Relaxed structures: PtNi2

In PtNi2, every Ni atom was replaced by Cu or Ru. Each began in the structure of PtNi2, and the atoms and the lattice relaxed within its symmetry.

PtRu2 (P-3m1), relaxed in PBEsol (VASP):
{"group": "P-3m1", "cell": {"a": 2.695, "c": 6.642}, "sites": [["Pt", "1a", 0, 0, 0], ["Ru", "2d", "1/3", "2/3", 0.3463]]}

PtCu2 (P-3m1), held on the lattice of PtNi2, relaxed in PBEsol (VASP):
{"group": "P-3m1", "cell": {"a": 2.625, "c": 6.17}, "sites": [["Cu", "2d", "1/3", "2/3", 0.3452], ["Pt", "1a", 0, 0, 0]]}
